Relaxed structures: EuNiSi2

In EuNiSi2, one Eu atom in 8 was replaced by Ca, Sr or Hf. All runs used one cell of 32 atoms, in which the atoms and the lattice relaxed.

Ca substituting for Eu in EuNiSi2 (Cmcm), 1 in 8, spin-polarized, not the ground state, relaxed in PBEsol:
32
Lattice="-8.153 0 0.0004 4.0769 0 -7.9667 2.038 -8.1692 3.9832" pbc="T T T"
Si -2.038 -0.674 -6.971
Si 2.039 -0.663 -6.971
Ni 0.007 -5.227 -4.986
Ni 4.069 -5.226 -4.989
Si -2.039 -4.096 -4.98
Si 2.039 -4.088 -4.99
Eu -4.077 -1.751 -4.973
Eu 0.001 -1.755 -4.982
Eu -2.038 -6.414 -2.978
Eu 2.038 -6.414 -2.997
Si -4.076 -4.084 -2.987
Si 0 -4.081 -2.987
Ni -2.039 -2.951 -2.99
Ni 2.039 -2.951 -2.985
Si -6.132 -0.685 -2.987
Si -2.021 -0.685 -2.987
Si 0.019 -7.495 -0.997
Si 4.058 -7.491 -0.997
Ni -4.069 -5.226 -0.986
Ni -0.007 -5.227 -0.989
Si -2.038 -4.088 -0.985
Si 2.039 -4.096 -0.995
Eu -4.076 -1.751 -1.002
Eu -0.001 -1.755 -0.993
Ca -2.038 -6.43 0.996
Eu 2.038 -6.411 0.996
Si -4.07 -4.071 0.996
Si -0.007 -4.071 0.996
Ni -6.115 -2.942 0.996
Ni -2.038 -2.923 0.996
Si -4.095 -7.495 2.989
Si 0.018 -7.491 2.988

Ca substituting for Eu in EuNiSi2 (Cmcm), 1 in 8, spin-polarized, not the ground state, relaxed in r2SCAN:
32
Lattice="-8.2836 0 0.0004 4.1422 0 -7.9999 2.0707 -8.2571 3.9997" pbc="T T T"
Si -2.071 -0.684 -7
Si 2.071 -0.667 -7
Ni 0.009 -5.279 -5.006
Ni 4.133 -5.275 -5.01
Si -2.07 -4.137 -4.997
Si 2.07 -4.134 -5.018
Eu -4.142 -1.777 -4.996
Eu 0 -1.778 -5.001
Eu -2.07 -6.478 -2.992
Eu 2.07 -6.478 -3.008
Si -4.142 -4.13 -3
Si 0 -4.127 -3
Ni -2.071 -2.988 -2.997
Ni 2.071 -2.988 -3.003
Si -6.217 -0.689 -3.001
Si -2.066 -0.689 -2.999
Si 0.008 -7.574 -0.998
Si 4.134 -7.568 -0.998
Ni -4.132 -5.275 -0.99
Ni -0.009 -5.279 -0.993
Si -2.07 -4.134 -0.982
Si 2.07 -4.137 -1.003
Eu -4.142 -1.777 -1.003
Eu 0 -1.778 -0.999
Ca -2.071 -6.494 1
Eu 2.071 -6.473 1
Si -4.125 -4.122 1.002
Si -0.016 -4.122 0.998
Ni -6.213 -2.986 1
Ni -2.071 -2.957 1
Si -4.15 -7.574 2.998
Si 0.008 -7.568 2.998

Sr substituting for Eu in EuNiSi2 (Cmcm), 1 in 8, spin-polarized, not the ground state, relaxed in PBEsol:
32
Lattice="-8.1953 0 0.0004 4.0981 0 -7.9949 2.0486 -8.1786 3.9972" pbc="T T T"
Si -2.048 -0.676 -6.995
Si 2.049 -0.683 -6.995
Ni -0.006 -5.221 -4.994
Ni 4.104 -5.226 -4.992
Si -2.052 -4.094 -5.003
Si 2.052 -4.083 -4.987
Eu -4.099 -1.751 -4.985
Eu 0.002 -1.766 -5.008
Eu -2.05 -6.418 -2.979
Eu 2.05 -6.418 -3.017
Si -4.098 -4.079 -2.998
Si 0 -4.08 -2.998
Ni -2.047 -2.955 -3.009
Ni 2.047 -2.955 -2.987
Si -6.196 -0.693 -2.996
Si -1.999 -0.693 -3
Si 0.057 -7.505 -1.016
Si 4.042 -7.509 -1.016
Ni -4.104 -5.226 -1.004
Ni 0.007 -5.221 -1.002
Si -2.052 -4.083 -1.009
Si 2.052 -4.094 -0.993
Eu -4.096 -1.751 -1.01
Eu -0.002 -1.766 -0.988
Sr -2.049 -6.455 0.999
Eu 2.049 -6.416 0.999
Si -4.111 -4.07 0.994
Si 0.013 -4.07 1.005
Ni -6.147 -2.938 1
Ni -2.049 -2.95 0.999
Si -4.154 -7.505 3.015
Si 0.056 -7.509 3.015

Sr substituting for Eu in EuNiSi2 (Cmcm), 1 in 8, spin-polarized, not the ground state, relaxed in r2SCAN:
32
Lattice="-8.33 0 0.0004 4.1654 0 -8.0301 2.0823 -8.2703 4.0148" pbc="T T T"
Si -2.082 -0.683 -7.026
Si 2.083 -0.691 -7.026
Ni -0.007 -5.272 -5.016
Ni 4.172 -5.278 -5.015
Si -2.085 -4.137 -5.026
Si 2.086 -4.127 -5.009
Eu -4.167 -1.777 -5.009
Eu 0.002 -1.79 -5.027
Eu -2.083 -6.485 -2.996
Eu 2.084 -6.485 -3.027
Si -4.165 -4.128 -3.011
Si 0 -4.129 -3.011
Ni -2.08 -2.994 -3.022
Ni 2.08 -2.994 -3
Si -6.284 -0.701 -3.009
Si -2.046 -0.701 -3.013
Si 0.044 -7.588 -1.02
Si 4.121 -7.592 -1.02
Ni -4.172 -5.278 -1.008
Ni 0.007 -5.272 -1.007
Si -2.086 -4.127 -1.013
Si 2.086 -4.137 -0.996
Eu -4.163 -1.777 -1.013
Eu -0.002 -1.79 -0.995
Sr -2.083 -6.519 1.004
Eu 2.082 -6.486 1.004
Si -4.181 -4.121 0.999
Si 0.016 -4.121 1.009
Ni -6.248 -2.977 1.004
Ni -2.083 -2.99 1.004
Si -4.209 -7.588 3.027
Si 0.044 -7.592 3.027

Hf substituting for Eu in EuNiSi2 (Cmcm), 1 in 8, spin-polarized, not the ground state, relaxed in PBEsol:
32
Lattice="-8.0622 0 -0.0012 4.0299 0 -7.9491 2.0161 -8.1112 3.9751" pbc="T T T"
Si -2.017 -0.67 -6.956
Si 2.015 -0.638 -6.956
Ni 0.036 -5.209 -4.997
Ni 3.993 -5.199 -5.003
Si -2.011 -4.082 -4.961
Si 2.01 -4.064 -4.998
Eu -4.028 -1.738 -4.984
Eu -0.004 -1.713 -4.946
Eu -2.013 -6.382 -3.012
Eu 2.012 -6.382 -2.95
Si -4.032 -4.078 -2.982
Si 0 -4.066 -2.981
Ni -2.024 -2.929 -2.974
Ni 2.023 -2.929 -2.989
Si -5.977 -0.652 -2.985
Si -2.086 -0.652 -2.979
Si -0.084 -7.435 -0.961
Si 4.116 -7.425 -0.959
Ni -3.994 -5.199 -0.959
Ni -0.037 -5.209 -0.966
Si -2.011 -4.064 -0.965
Si 2.01 -4.082 -1.002
Eu -4.035 -1.738 -0.98
Eu 0.003 -1.713 -1.016
Eu 2.016 -6.384 0.994
Hf -2.015 -6.342 0.993
Si -3.997 -4.054 1.003
Si -0.034 -4.054 0.984
Ni -6.046 -2.946 0.993
Ni -2.015 -2.893 0.993
Si -3.947 -7.435 2.947
Si -0.084 -7.425 2.947

Hf substituting for Eu in EuNiSi2 (Cmcm), 1 in 8, spin-polarized, not the ground state, relaxed in r2SCAN:
32
Lattice="-8.1848 0 -0.0019 4.0906 0 -7.9793 2.0471 -8.1981 3.9906" pbc="T T T"
Si -2.048 -0.679 -6.983
Si 2.045 -0.645 -6.982
Ni 0.042 -5.264 -5.018
Ni 4.048 -5.252 -5.024
Si -2.04 -4.124 -4.974
Si 2.039 -4.115 -5.025
Eu -4.089 -1.764 -5.007
Eu -0.005 -1.733 -4.966
Eu -2.043 -6.449 -3.029
Eu 2.042 -6.449 -2.956
Si -4.093 -4.123 -2.994
Si -0.001 -4.109 -2.993
Ni -2.056 -2.969 -2.98
Ni 2.055 -2.969 -3.006
Si -6.063 -0.656 -2.998
Si -2.123 -0.656 -2.989
Si -0.099 -7.511 -0.955
Si 4.191 -7.498 -0.954
Ni -4.05 -5.252 -0.961
Ni -0.043 -5.264 -0.967
Si -2.04 -4.115 -0.961
Si 2.038 -4.124 -1.011
Eu -4.097 -1.764 -0.98
Eu 0.004 -1.733 -1.019
Hf -2.046 -6.368 0.997
Eu 2.046 -6.445 0.998
Si -4.045 -4.102 1.009
Si -0.047 -4.102 0.986
Ni -6.138 -2.994 0.996
Ni -2.046 -2.931 0.997
Si -3.993 -7.511 2.949
Si -0.098 -7.498 2.95
